Computed properties of Hf3VC2N2 (R3m)

The starting structure is that of HfN (Fm-3m), with 1/4 of the Hf replaced by V and 1/2 of the N replaced by C in one ordered arrangement.

Method
VASP relaxed the cell in r2SCAN, with PBE PAW potentials (C, N, V_sv, Hf_pv), a 520 eV cutoff, Gaussian smearing of 0.1 eV. A copy was also relaxed with the machine-learned potential PET-OMAD-S.

Computing times, on virtual CPUs of a shared Intel Xeon server
Method | k-points | One run
r2SCAN (VASP) | 14×14×14 | 5.7 min on 8 CPUs
LAK (VASP) | 14×14×14 | 8.6 min on 4 CPUs
PET-OMAD-S | n/a | under 1 s on 1 CPU
One run is the wall time to compute the 8-atom cell from scratch, at fixed geometry with those k-points, plus any analysis of its bands, orbitals and charges, which differs between methods.

The formation energy's elemental references include diamond-cubic C. The density of states is a broadened average over interpolated bands, and can be 20% or more from the value at the Fermi level itself.

Properties
Formation energy (eV/atom): r2SCAN gives −1.403, PET-OMAD-S gives −1.315
Volume per atom (Å³): r2SCAN gives 11.24, PET-OMAD-S gives 11.03
Bulk modulus (GPa): PET-OMAD-S gives 247
Density of states at E_F (states/eV per atom): r2SCAN gives 0.33

It has no band gap in r2SCAN, and the states at the Fermi level are mainly V d and Hf d.

Stability
At 0 K, PET-OMAD-S finds it unstable, with imaginary vibration in a supercell of 32 atoms (down to 112i cm⁻¹).

Structure
The crystal is trigonal (R3m). Its primitive cell in extended XYZ format, in Å:
8
Lattice="3.1923 0 0 -1.5962 -2.7646 0 0 1.8431 -10.1904" pbc="T T T"
C 0 -1.843 -1.269
C 0 0 -4.01
N 1.596 -0.922 -6.331
N 1.596 0.922 -8.811
V 0 -1.843 -5.064
Hf 0 0 -0.028
Hf 1.596 -0.922 -2.683
Hf 0 0 -7.471